Crystal record: CuBiSb (I4mm)

This crystal was modelled from AgInSb (Fmm2; itself made from In by substitution) by replacing Ag by Cu, then replacing In by Bi.

Structure relaxed by r2SCAN+D3(BJ) in our DFT code. Also run on that structure: r2SCAN+SOC (our DFT code) and TASK (VASP). Relaxed separately: rVV10 (our DFT code).

Computing times, on virtual CPUs of a shared AMD EPYC server
Method | k-points | One run
r2SCAN+D3(BJ) (our DFT code) | 12×12×12 | 74 s on 1 CPU
r2SCAN+D3(BJ) (GPAW) | 12×12×12 | not given
rVV10 (our DFT code) | 12×12×12 | 56 s on 1 CPU
r2SCAN+SOC (our DFT code) | 12×12×12 | 2.8 min on 1 CPU
TASK (VASP) | 12×12×12 | not given
HSE06+D3(BJ) (our DFT code) | 10×10×10 | 2.4 min on 6 CPUs
sX-LDA (VASP) | 10×10×10 | not given
One run is the wall time to compute the 3-atom cell from scratch, at fixed geometry with those k-points, plus any analysis of its bands, orbitals and charges, which differs between methods. sX-LDA (VASP) takes its exact exchange from every second k-point along each axis.

A machine-learned potential finds that this structure, once disturbed, distorts and gains at least 46 meV per atom. The Fermi velocity is from interpolated bands, which at times puts it 10 to 20% too low. TASK is a meta-GGA for band gaps, whose exchange depends strongly on the kinetic energy density, with LDA correlation. The density of states is a broadened average over interpolated bands, and can be 20% or more from the value at the Fermi level itself.

The crystal is tetragonal (I4mm). Its primitive cell in extended XYZ format, in Å:
3
Lattice="2.3795 2.3795 0 -2.3795 2.3795 0 2.3795 0 6.2282" pbc="T T T"
Cu 2.38 2.38 4.275
Bi 0 2.38 2.494
Sb 0 2.38 5.687

At 0 K, rVV10 finds it unstable against strain. In r2SCAN+D3(BJ) it is unstable against its elements.

Formation energy (eV/atom): r2SCAN+D3(BJ) gives 0.270, rVV10 gives 0.231
Volume per atom (Å³): r2SCAN+D3(BJ) gives 23.51, rVV10 gives 25.07
Density of states at E_F (states/eV per atom): r2SCAN+D3(BJ) gives 0.39, rVV10 gives 0.49, r2SCAN+SOC gives 0.47, TASK gives 0.33
Highest phonon at Γ (cm⁻¹): rVV10 gives 100
Mean Fermi velocity (10⁵ m/s): r2SCAN+D3(BJ) gives 10.8, rVV10 gives 8.9, r2SCAN+SOC gives 8.4, TASK gives 12.3

It has no band gap in r2SCAN+D3(BJ). It has none in HSE06+D3(BJ) or sX-LDA either. With 17×17×17 k-points in place of 12×12×12, r2SCAN+D3(BJ) gives a density of states at E_F of 0.43 states/eV per atom.